Computed properties of ErScAuGa (F-43m)

ErScAuGa was built from LuScAuGa (F-43m; itself made from Sc2AuAg by substitution) by replacing Lu by Er.

VASP relaxed the cell in PBEsol, with PBE PAW potentials (Sc_sv, Ga_d, Er, Au), a 500 eV cutoff, Gaussian smearing of 0.1 eV. That geometry also served for r2SCAN (VASP). A copy was also relaxed with the machine-learned potential PET-OMat-S.

Computing times, on virtual CPUs of a shared server
Method | k-points | One run
PBEsol (VASP) | 9×9×9 | 76 s on 4 CPUs
r2SCAN (VASP) | 9×9×9 | 28 min on 2 CPUs
PET-OMat-S | n/a | under 1 s on 1 CPU
One run is the wall time to compute the 4-atom cell from scratch, at fixed geometry with those k-points, plus any analysis of its bands, orbitals and charges, which differs between methods.

A machine-learned potential finds that this structure, once disturbed, distorts and gains at least 13 meV per atom. The density of states is a broadened average over interpolated bands, and can be 20% or more from the value at the Fermi level itself. PBEsol: Without U the 4f levels lie too near the Fermi level. r2SCAN: Without U the 4f levels lie too near the Fermi level. The Fermi velocity is from interpolated bands, which at times puts it 10 to 20% too low. The spins were started parallel, and another order may lie lower.

The crystal is cubic (F-43m). Its primitive cell in extended XYZ format, in Å:
4
Lattice="0 3.4435 3.4435 3.4435 0 3.4435 3.4435 3.4435 0" pbc="T T T"
Sc 1.722 1.722 1.722
Ga 3.443 3.443 3.443
Er 5.165 5.165 5.165
Au 0 0 0

Property | PBEsol | PET-OMat-S | r2SCAN
Formation energy (eV/atom) | −0.722 | −0.693 | n/a
Spin moment per atom (μB) | 0.65 | n/a | 0.73
Volume per atom (Å³) | 20.42 | 21.26 | n/a
Bulk modulus (GPa) | n/a | 82 | n/a
Density of states at E_F (states/eV per atom) | 1.76 | n/a | 1.13
Mean Fermi velocity (10⁵ m/s) | 1.5 | n/a | 2.2

It has no band gap in PBEsol, and the states at the Fermi level are mainly Er f.

At 0 K, PET-OMat-S finds it unstable, with imaginary vibration in a supercell of 32 atoms (down to 37i cm⁻¹).